Relaxed structures: SnSiO4

The amount of N in SnSiO4 was varied, by putting it in place of one O atom (4-fold site) in cells of 24, 12 and 6 atoms. In each cell the atoms and the lattice relaxed.

N substituting for O (4-fold site) in SnSiO4 (Cmmm), 6.25% N, spin-polarized, relaxed in r2SCAN (VASP):
{"group": "Imm2", "cell": {"a": 6.266, "b": 11.837, "c": 6.454}, "sites": [["N", "2b", 0, 0.5, 0.6783], ["O", "2a", 0, 0, 0.3221], ["O", "2a", 0, 0, 0.6771], ["O", "2b", 0, 0.5, 0.3192], ["O", "4d", 0, 0.2484, 0.6769], ["O", "4d", 0, 0.2506, 0.322], ["O", "8e", 0.2192, 0.1249, 0.0008], ["O", "8e", 0.221, 0.3743, 0.0009], ["Si", "4d", 0, 0.1249, 0.501], ["Si", "4d", 0, 0.3725, 0.4981], ["Sn", "2a", 0, 0, 0.9986], ["Sn", "2b", 0, 0.5, 0.0039], ["Sn", "4d", 0, 0.2505, 0.9988]]}

N substituting for O (4-fold site) in SnSiO4 (Cmmm), 6.25% N, spin-polarized, relaxed in PBEsol (VASP):
{"group": "Imm2", "cell": {"a": 6.29, "b": 11.86, "c": 6.459}, "sites": [["N", "2a", 0, 0, 0.3231], ["O", "2a", 0, 0, 0.681], ["O", "2b", 0, 0.5, 0.3232], ["O", "2b", 0, 0.5, 0.6773], ["O", "4d", 0, 0.2495, 0.6773], ["O", "4d", 0, 0.2514, 0.3233], ["O", "8e", 0.2189, 0.3752, 0.9991], ["O", "8e", 0.2208, 0.1257, 0.9989], ["Si", "4d", 0, 0.1271, 0.5017], ["Si", "4d", 0, 0.3751, 0.4989], ["Sn", "2a", 0, 0, 0.9981], ["Sn", "2b", 0, 0.5, 0.0012], ["Sn", "4d", 0, 0.2494, 0.0009]]}

N substituting for O (4-fold site) in SnSiO4 (Cmmm), 12.5% N, spin-polarized, relaxed in r2SCAN (VASP):
12
Lattice="2.9678 -3.2409 3.1386 2.9678 -3.2409 -3.1386 2.9678 3.2409 3.1386" pbc="T T T"
O 2.968 -2.783 -1.569
Si 1.502 -1.627 -1.569
Si 4.433 -1.627 -1.569
O 4.466 -1.607 0.185
O 5.936 -3.733 1.569
Sn 5.936 -1.658 1.569
Sn 2.968 -1.585 1.569
O 2.968 0.453 1.569
O 4.466 -1.607 2.953
O 7.406 -1.607 2.953
O 4.438 1.633 3.324
N 5.936 -0.455 4.708

N substituting for O (4-fold site) in SnSiO4 (Cmmm), 12.5% N, spin-polarized, relaxed in PBEsol (VASP):
12
Lattice="2.9738 -3.2397 3.1513 2.9738 -3.2397 -3.1513 2.9738 3.2397 3.1513" pbc="T T T"
O 2.974 -2.778 -1.576
Si 1.503 -1.625 -1.576
Si 4.445 -1.625 -1.576
O 4.446 -4.844 -0.187
O 1.473 -1.604 0.187
O 4.475 -1.604 0.187
O 5.948 -3.732 1.576
Sn 5.948 -1.654 1.576
Sn 2.974 -1.596 1.576
O 2.974 0.452 1.576
O 4.475 -1.604 2.964
N 5.948 -0.464 4.727

N substituting for O (4-fold site) in SnSiO4 (Cmmm), 25% N, spin-polarized, relaxed in r2SCAN (VASP):
6
Lattice="2.9914 0 0 0 3.2641 3.1466 0 -3.2641 3.1466" pbc="T T T"
Sn 0 -1.63 1.573
O 0 0.439 1.573
Si 1.496 1.619 1.573
O 1.496 -1.606 2.967
O 1.496 1.658 3.327
N 0 -0.48 4.72

N substituting for O (4-fold site) in SnSiO4 (Cmmm), 25% N, spin-polarized, relaxed in PBEsol (VASP):
6
Lattice="2.997 0 0 0 3.2579 3.1613 0 -3.2579 3.1613" pbc="T T T"
O 0 0.44 1.581
Si 1.499 1.617 1.581
O 1.499 -1.597 2.981
O 1.499 1.661 3.342
N 0 -0.486 4.742
Sn 0 1.622 4.742

N substituting for O (4-fold site) in SnSiO4 (Cmmm), 25% N, spin-polarized, relaxed in LDA (GPAW):
6
Lattice="2.9716 0 0 0 3.225 3.1352 0 -3.225 3.1352" pbc="T T T"
O 0 0.429 1.568
Si 1.486 1.603 1.568
O 1.486 -1.58 2.946
O 1.486 1.645 3.324
N 0 -0.477 4.703
Sn 0 1.606 4.703
